Relaxed structures: CaZrO3

In CaZrO3, one O atom in 18 was replaced by N, F or Cl. All runs used one cell of 30 atoms, in which the atoms and the lattice relaxed.

CaZrO3 (R-3), relaxed in r2SCAN+D3(BJ):
{"group": "R-3", "cell": {"a": 5.567, "c": 15.116}, "sites": [["Ca", "6c", 0, 0, 0.1385], ["O", "18f", 0.0217, 0.6315, 0.9228], ["Zr", "6c", 0, 0, 0.3515]]}

N substituting for O in CaZrO3 (R-3), 1 in 18, spin-polarized, relaxed in r2SCAN:
30
Lattice="-5.5807 -0.006 0.0262 -2.7956 -4.8552 -0.0058 -0.0716 0.0596 15.2584" pbc="T T T"
Zr -2.785 -1.624 0.272
O -6.245 -4.763 1.172
O -3.928 -3.074 1.163
O -6.538 -1.907 1.183
Ca -5.566 -0.014 2.12
Ca -5.568 -3.257 2.962
O -2.104 -3.351 3.87
O -4.592 -1.389 3.913
O -1.608 -0.173 3.894
Zr -2.757 -1.643 4.787
Zr -5.568 -0.048 5.349
O -1.158 -1.466 6.242
O -3.757 -0.225 6.243
N -3.495 -3.124 6.29
Ca -5.667 -3.218 7.277
Ca -2.873 -1.531 8.069
O -7.316 -3.348 9.034
O -4.987 -1.656 9.048
O -4.713 -4.528 9.053
Zr -2.875 -4.79 9.914
Zr -5.664 -3.17 10.488
O -6.816 -4.611 11.379
O -3.841 -3.449 11.368
O -6.327 -1.454 11.389
Ca -2.868 -1.556 12.298
Ca -2.867 -4.789 13.146
O -1.893 -2.897 14.08
O -4.504 -1.737 14.095
O -2.191 -0.046 14.092
Zr -5.647 -3.184 14.99

N substituting for O in CaZrO3 (R-3), 1 in 18, spin-polarized, relaxed in PBEsol:
30
Lattice="-5.5556 -0.0055 0.0236 -2.7826 -4.8305 -0.0065 -0.0648 0.0579 15.1474" pbc="T T T"
Zr -2.772 -1.616 0.27
O -6.217 -4.736 1.167
O -3.915 -3.06 1.16
O -6.507 -1.9 1.178
Ca -5.542 -0.014 2.099
Ca -5.543 -3.241 2.945
O -2.094 -3.338 3.837
O -4.577 -1.377 3.879
O -1.601 -0.169 3.865
Zr -2.75 -1.638 4.755
Zr -5.549 -0.038 5.314
N -3.466 -3.097 6.243
O -1.16 -1.453 6.21
O -3.74 -0.228 6.202
Ca -5.633 -3.202 7.211
Ca -2.853 -1.529 8.014
O -4.685 -4.503 8.977
O -7.269 -3.333 8.959
O -4.96 -1.654 8.973
Zr -2.854 -4.769 9.838
Zr -5.63 -3.156 10.407
O -6.781 -4.591 11.297
O -3.813 -3.437 11.287
O -6.291 -1.444 11.306
Ca -2.848 -1.55 12.202
Ca -2.847 -4.767 13.053
O -1.881 -2.882 13.972
O -4.474 -1.729 13.986
O -2.176 -0.052 13.984
Zr -5.616 -3.17 14.879

N substituting for O in CaZrO3 (R-3), 1 in 18, spin-polarized, relaxed in r2SCAN+D3(BJ):
30
Lattice="-5.5676 -0.0057 0.0256 -2.7888 -4.8435 -0.0066 -0.0701 0.0613 15.1721" pbc="T T T"
Zr -2.778 -1.62 0.274
O -6.232 -4.751 1.169
O -3.92 -3.069 1.16
O -6.521 -1.902 1.179
Ca -5.553 -0.015 2.105
Ca -5.555 -3.249 2.948
O -2.098 -3.344 3.843
O -4.584 -1.386 3.887
O -1.604 -0.171 3.868
Zr -2.751 -1.638 4.756
Zr -5.555 -0.046 5.322
O -1.157 -1.462 6.212
O -3.745 -0.222 6.208
N -3.487 -3.114 6.258
Ca -5.652 -3.209 7.232
Ca -2.864 -1.526 8.026
O -4.703 -4.517 8.998
O -7.297 -3.336 8.978
O -4.973 -1.651 8.992
Zr -2.866 -4.777 9.853
Zr -5.649 -3.16 10.431
O -6.799 -4.6 11.318
O -3.828 -3.439 11.307
O -6.312 -1.447 11.328
Ca -2.86 -1.55 12.225
Ca -2.859 -4.776 13.074
O -1.89 -2.889 13.996
O -4.492 -1.729 14.011
O -2.184 -0.046 14.008
Zr -5.633 -3.175 14.901

F substituting for O in CaZrO3 (R-3), 1 in 18, relaxed in r2SCAN:
30
Lattice="-5.5964 0.005 0.0092 -2.7938 -4.835 0.0242 -0.0248 -0.0607 15.2477" pbc="T T T"
Zr -2.799 -1.573 0.272
O -6.28 -4.691 1.172
O -3.944 -3.015 1.163
O -6.572 -1.842 1.178
Ca -2.795 -4.782 2.13
Ca -5.608 -3.214 2.959
O -1.618 -0.09 3.835
O -4.601 -1.392 3.902
O -2.057 -3.354 4.027
Zr -2.653 -1.572 4.804
Zr -5.549 -0.215 5.241
F -3.576 -3.247 6.348
O -3.716 -0.401 6.274
O -1.162 -1.524 6.368
Ca -5.692 -3.301 7.261
Ca -2.818 -1.625 8.092
O -4.655 -4.594 9.034
O -7.283 -3.444 9.012
O -4.951 -1.762 9.026
Zr -0.034 -0.047 9.901
Zr -5.621 -3.259 10.477
O -6.782 -4.695 11.365
O -3.802 -3.535 11.364
O -6.307 -1.541 11.353
Ca -2.83 -1.64 12.294
Ca -2.825 -4.864 13.165
O -1.848 -2.968 14.072
O -4.471 -1.809 14.073
O -2.157 -0.126 14.064
Zr -5.622 -3.242 14.982

F substituting for O in CaZrO3 (R-3), 1 in 18, relaxed in PBEsol:
30
Lattice="-5.571 0.0038 0.0082 -2.7822 -4.8114 0.0232 -0.0222 -0.0594 15.1491" pbc="T T T"
Zr -2.787 -1.568 0.268
O -6.251 -4.666 1.166
O -3.931 -3.004 1.157
O -6.541 -1.839 1.173
Ca -2.784 -4.761 2.111
Ca -5.587 -3.202 2.942
O -1.607 -0.095 3.799
O -4.582 -1.387 3.87
O -2.051 -3.339 4.004
Zr -2.647 -1.556 4.773
Zr -5.523 -0.21 5.204
O -3.7 -0.401 6.24
F -3.557 -3.229 6.306
O -1.16 -1.516 6.327
Ca -5.667 -3.281 7.211
Ca -2.802 -1.614 8.045
O -4.633 -4.568 8.97
O -7.243 -3.425 8.95
O -4.927 -1.757 8.964
Zr -0.031 -0.045 9.839
Zr -5.594 -3.242 10.409
O -6.752 -4.673 11.295
O -3.78 -3.521 11.295
O -6.275 -1.529 11.284
Ca -2.814 -1.632 12.21
Ca -2.811 -4.84 13.084
O -1.84 -2.951 13.976
O -4.445 -1.801 13.976
O -2.146 -0.13 13.967
Zr -5.594 -3.227 14.884

F substituting for O in CaZrO3 (R-3), 1 in 18, relaxed in r2SCAN+D3(BJ):
30
Lattice="-5.5831 0.0044 0.0101 -2.7877 -4.8224 0.0249 -0.0274 -0.0619 15.1621" pbc="T T T"
Zr -2.792 -1.57 0.273
O -6.267 -4.678 1.169
O -3.935 -3.011 1.16
O -6.554 -1.837 1.175
Ca -2.787 -4.771 2.117
Ca -5.595 -3.206 2.944
O -1.613 -0.088 3.811
O -4.591 -1.388 3.877
O -2.05 -3.345 4.002
Zr -2.649 -1.567 4.776
Zr -5.536 -0.212 5.217
O -3.707 -0.399 6.245
F -3.571 -3.236 6.315
O -1.161 -1.519 6.337
Ca -5.681 -3.292 7.218
Ca -2.816 -1.623 8.052
O -4.649 -4.583 8.98
O -7.268 -3.435 8.959
O -4.941 -1.762 8.973
Zr -0.037 -0.048 9.843
Zr -5.611 -3.253 10.422
O -6.769 -4.687 11.307
O -3.794 -3.528 11.306
O -6.297 -1.537 11.295
Ca -2.826 -1.638 12.222
Ca -2.822 -4.854 13.095
O -1.848 -2.963 13.99
O -4.462 -1.805 13.991
O -2.152 -0.13 13.981
Zr -5.611 -3.236 14.895

Cl substituting for O in CaZrO3 (R-3), 1 in 18, relaxed in r2SCAN:
30
Lattice="-5.614 0.0185 0.126 -2.7911 -4.8498 0.0045 -0.3386 0.1818 15.5972" pbc="T T T"
Zr -2.743 -1.609 0.285
O -6.202 -4.747 1.198
O -3.882 -3.064 1.165
O -6.504 -1.883 1.238
Ca -5.52 0.015 2.173
Ca -5.49 -3.263 3.022
O -1.516 -0.215 3.845
O -7.614 -3.36 3.936
O -4.465 -1.425 3.969
Zr -2.56 -1.662 4.834
Zr -5.393 -0.149 5.304
O -1.05 -1.484 6.211
O -3.707 -0.27 6.432
Cl -3.716 -3.278 6.708
Ca -6.242 -3.148 7.647
Ca -3.272 -1.327 8.509
O -2.087 -3.157 9.349
O -5.085 -4.354 9.423
O -5.375 -1.455 9.42
Zr -3.216 -4.623 10.263
Zr -6.003 -2.987 10.879
O -4.153 -3.279 11.711
O -7.144 -4.442 11.77
O -6.665 -1.277 11.8
Ca -3.165 -1.392 12.668
Ca -3.127 -4.645 13.494
O -2.139 -2.754 14.393
O -2.452 0.106 14.433
O -4.765 -1.583 14.462
Zr -5.903 -3.032 15.374

Cl substituting for O in CaZrO3 (R-3), 1 in 18, relaxed in PBEsol:
30
Lattice="-5.586 0.0189 0.1243 -2.7768 -4.8269 0.0061 -0.3347 0.1746 15.4853" pbc="T T T"
Zr -2.732 -1.6 0.285
O -6.171 -4.721 1.199
O -3.87 -3.049 1.163
O -6.472 -1.877 1.237
Ca -5.496 0.018 2.15
Ca -5.465 -3.245 3.01
O -1.505 -0.21 3.815
O -7.578 -3.341 3.916
O -4.442 -1.416 3.935
Zr -2.544 -1.643 4.812
Zr -5.359 -0.145 5.261
O -1.029 -1.466 6.177
O -3.667 -0.286 6.379
Cl -3.689 -3.262 6.656
Ca -6.211 -3.141 7.584
Ca -3.258 -1.331 8.454
O -5.06 -4.339 9.347
O -2.074 -3.149 9.274
O -5.348 -1.46 9.347
Zr -3.2 -4.609 10.189
Zr -5.973 -2.98 10.797
O -4.13 -3.274 11.632
O -7.111 -4.429 11.689
O -6.632 -1.275 11.718
Ca -3.15 -1.392 12.572
Ca -3.112 -4.629 13.402
O -2.131 -2.744 14.287
O -2.441 0.095 14.325
O -4.739 -1.579 14.355
Zr -5.874 -3.023 15.265

Cl substituting for O in CaZrO3 (R-3), 1 in 18, relaxed in r2SCAN+D3(BJ):
30
Lattice="-5.5997 0.0192 0.1233 -2.7834 -4.8379 0.0022 -0.3319 0.1856 15.5113" pbc="T T T"
Zr -2.735 -1.607 0.286
O -6.186 -4.738 1.193
O -3.874 -3.06 1.16
O -6.485 -1.88 1.232
Ca -5.506 0.012 2.156
Ca -5.478 -3.255 3.005
O -1.512 -0.212 3.818
O -7.593 -3.35 3.909
O -4.458 -1.42 3.942
Zr -2.557 -1.654 4.805
Zr -5.384 -0.141 5.275
O -1.058 -1.467 6.191
O -3.696 -0.261 6.395
Cl -3.715 -3.263 6.666
Ca -6.221 -3.134 7.605
Ca -3.251 -1.32 8.453
O -2.075 -3.142 9.296
O -5.066 -4.341 9.366
O -5.351 -1.452 9.359
Zr -3.2 -4.611 10.2
Zr -5.979 -2.977 10.821
O -4.133 -3.27 11.65
O -7.118 -4.43 11.704
O -6.639 -1.269 11.736
Ca -3.149 -1.387 12.593
Ca -3.112 -4.632 13.42
O -2.127 -2.745 14.307
O -2.439 0.105 14.347
O -4.746 -1.575 14.376
Zr -5.881 -3.023 15.283
